Relaxed structures: Ca2Ta2O7

In Ca2Ta2O7, every Ca atom was replaced by Mg, Sr or Ba. Each began in the structure of Ca2Ta2O7, and the atoms and the lattice relaxed within its symmetry.

Ca2Ta2O7 (C2/m), relaxed in r2SCAN (our DFT code):
{"group": "C2/m", "cell": {"a": 6.708, "b": 9.699, "c": 5.514, "beta": 100.68}, "sites": [["Ca", "4g", 0, 0.3122, 0], ["O", "2c", 0, 0, 0.5], ["O", "4i", 0.0655, 0.5, 0.293], ["O", "8j", 0.2264, 0.1588, 0.2054], ["Ta", "4i", 0.245, 0.5, 0.6094]]}

Ca2Ta2O7 (C2/m), relaxed in HSE03+SOC (our DFT code):
{"group": "C2/m", "cell": {"a": 6.681, "b": 9.752, "c": 5.534, "beta": 100.69}, "sites": [["Ca", "4g", 0, 0.3122, 0], ["O", "2c", 0, 0, 0.5], ["O", "4i", 0.0656, 0.5, 0.2952], ["O", "8j", 0.2253, 0.1574, 0.2044], ["Ta", "4i", 0.245, 0.5, 0.6113]]}

Ca2Ta2O7 (C2/m), relaxed in LDA (SIESTA):
{"group": "C2/m", "cell": {"a": 6.647, "b": 9.527, "c": 5.438, "beta": 100.39}, "sites": [["Ca", "4g", 0, 0.3118, 0], ["O", "2c", 0, 0, 0.5], ["O", "4i", 0.0632, 0.5, 0.2895], ["O", "8j", 0.2279, 0.1615, 0.2064], ["Ta", "4i", 0.2432, 0.5, 0.6078]]}

Mg2Ta2O7 (C2/m), relaxed in HSE03+SOC (our DFT code):
{"group": "C2/m", "cell": {"a": 6.518, "b": 8.823, "c": 5.302, "beta": 101.34}, "sites": [["Mg", "4g", 0, 0.3131, 0], ["O", "2c", 0, 0, 0.5], ["O", "4i", 0.0609, 0.5, 0.2761], ["O", "8j", 0.2201, 0.174, 0.1955], ["Ta", "4i", 0.2446, 0.5, 0.6138]]}

Sr2Ta2O7 (C2/m), relaxed in HSE03+SOC (our DFT code):
{"group": "C2/m", "cell": {"a": 6.793, "b": 10.35, "c": 5.699, "beta": 101.78}, "sites": [["O", "2c", 0, 0, 0.5], ["O", "4i", 0.0654, 0.5, 0.3039], ["O", "8j", 0.2224, 0.1485, 0.2127], ["Sr", "4g", 0, 0.3138, 0], ["Ta", "4i", 0.2485, 0.5, 0.6082]]}

Sr2Ta2O7 (C2/m), relaxed in LDA (SIESTA):
{"group": "C2/m", "cell": {"a": 6.726, "b": 10.243, "c": 5.597, "beta": 102.04}, "sites": [["O", "2c", 0, 0, 0.5], ["O", "4i", 0.0614, 0.5, 0.2992], ["O", "8j", 0.2222, 0.1507, 0.2114], ["Sr", "4g", 0, 0.3146, 0], ["Ta", "4i", 0.2475, 0.5, 0.6082]]}

Ba2Ta2O7 (C2/m), unstable to distortion according to a learned potential, relaxed in PBEsol (our DFT code):
{"group": "C2/m", "cell": {"a": 6.791, "b": 11.041, "c": 5.881, "beta": 103.42}, "sites": [["Ba", "4g", 0, 0.317, 0], ["O", "2c", 0, 0, 0.5], ["O", "4i", 0.0603, 0.5, 0.3097], ["O", "8j", 0.2149, 0.1404, 0.2177], ["Ta", "4i", 0.2495, 0, 0.3914]]}

Ba2Ta2O7 (C2/m), unstable to distortion according to a learned potential, relaxed in HSE03+SOC (our DFT code):
{"group": "C2/m", "cell": {"a": 6.839, "b": 11.077, "c": 5.91, "beta": 103.23}, "sites": [["Ba", "4g", 0, 0.316, 0], ["O", "2c", 0, 0, 0.5], ["O", "4i", 0.0634, 0.5, 0.3122], ["O", "8j", 0.2168, 0.1394, 0.2214], ["Ta", "4i", 0.2484, 0, 0.3936]]}

Sr2Ta2O7 (C2/m), held on the lattice of Ca2Ta2O7, relaxed in r2SCAN (our DFT code):
{"group": "C2/m", "cell": {"a": 6.709, "b": 9.698, "c": 5.513, "beta": 100.68}, "sites": [["O", "2c", 0, 0, 0.5], ["O", "4i", 0.0625, 0.5, 0.2913], ["O", "8j", 0.2318, 0.1604, 0.2281], ["Sr", "4g", 0, 0.3085, 0], ["Ta", "4i", 0.2431, 0.5, 0.5968]]}

Sr2Ta2O7 (C2/m), held on the lattice of Ca2Ta2O7, relaxed in PBEsol (our DFT code):
{"group": "C2/m", "cell": {"a": 6.67, "b": 9.684, "c": 5.504, "beta": 100.56}, "sites": [["O", "2c", 0, 0, 0.5], ["O", "4i", 0.0617, 0.5, 0.2904], ["O", "8j", 0.2307, 0.1607, 0.2255], ["Sr", "4g", 0, 0.3093, 0], ["Ta", "4i", 0.2421, 0.5, 0.5985]]}

Sr2Ta2O7 (C2/m), held on the lattice of Ca2Ta2O7, relaxed in HSE03+SOC (our DFT code):
{"group": "C2/m", "cell": {"a": 6.68, "b": 9.753, "c": 5.534, "beta": 100.69}, "sites": [["O", "2c", 0, 0, 0.5], ["O", "4i", 0.0627, 0.5, 0.2939], ["O", "8j", 0.2288, 0.1584, 0.2238], ["Sr", "4g", 0, 0.3101, 0], ["Ta", "4i", 0.2435, 0.5, 0.6]]}
